CaCuNiF6 (P-31c)

The starting structure is that of LiSrNiF6 (P-31c), with Li replaced by Cu, and Sr replaced by Ca.

VASP relaxed the atoms and the lattice in PBE+U, with PBE PAW potentials (F, Ca_pv, Ni_pv, Cu), a 520 eV cutoff, Gaussian smearing of 0.05 eV, U = 6.2 eV on Ni d and 5×5×2 k-points along the computed cell's own vectors. r2SCAN was run once at that geometry, with no U, from the same starting spins. The spins are collinear and spin–orbit coupling is left out, so no moment has an orbital part. An atom's moment is the part within a sphere round it, so the atoms' moments needn't add up to the cell's. In a test, such moments on V to Ni lay typically 0.2 to 0.4 μB from measured ordered moments. In a test, a search of spin orders like the one below ended with antiparallel spins for three in four known antiferromagnets, and with parallel ones for seven in eight ferromagnets.

Computing times, on virtual CPUs of a shared server
Method | k-points | Work | Runs | Total CPU time
PBE+U (VASP) | 5×5×2 | 1 cell of 18 atoms, relaxed | 10 | 8.5 h
r2SCAN (VASP) | 5×5×2 | 1 cell of 18 atoms, fixed geometry | 1 | 40 min
A total includes any relaxation, mostly from another method's geometry, and further runs for band edges, spin states, other properties or references, whose cells and meshes can differ.

A machine-learned potential finds that the relaxed structure, once disturbed, distorts and gains about 11 meV per atom or more. In a metal, r2SCAN tends to overstate moments. The PBE+U formation energy is against the pure elements, each relaxed by the same method but with no U on Ni. It includes the fitted corrections of Wang et al. (2021) that the Materials Project uses: −0.462 eV for each F and −2.541 eV for each Ni. In a test on known compounds, such values lay typically 0.05 eV per atom from measured enthalpies, and over 0.18 in one case of ten. It doesn't show whether the crystal is stable against other compounds.

Net spin moment of the 18-atom cell: PBE+U gives 6.00 μB, r2SCAN gives 6.00 μB
Formation energy: PBE+U gives −2.778 eV/atom
Volume: PBE+U gives 13.22 Å³ per atom

In PBE+U the state given has parallel spins, and no gap or one of under 0.1 eV. Its spins started with sizes of 1 μB on Ni and 1 μB on Cu. The crystal was first relaxed from a start with parallel spins, and two other patterns of signs were then tried at that geometry. The first state is the one given. The nearest other had antiparallel spins that don't cancel, with a net moment of 2.00 μB for this cell, and lay within 1 meV per atom of Cu or Ni of it, above or below. So small a difference leaves the true order open. The relaxation kept the symmetry of the atoms and their starting spins. Any distortions of under 0.02 Å were then averaged out.

The crystal is trigonal, P-31c (No. 163), with a = 5.271 Å, c = 9.887 Å. These and the sites are of the conventional cell, and the computed one has 18 atoms.

Element | Site | Position | Spin moment in PBE+U (μB) | Spin moment in r2SCAN (μB)
F | 12i | 0.3532, 0.0033, 0.1377 | 0.06 | 0.07
Ca | 2b | 0, 0, 0 | 0.01 | 0.01
Ni | 2d | 2/3, 1/3, 1/4 | 1.84 | 1.78
Cu | 2c | 1/3, 2/3, 1/4 | 0.75 | 0.77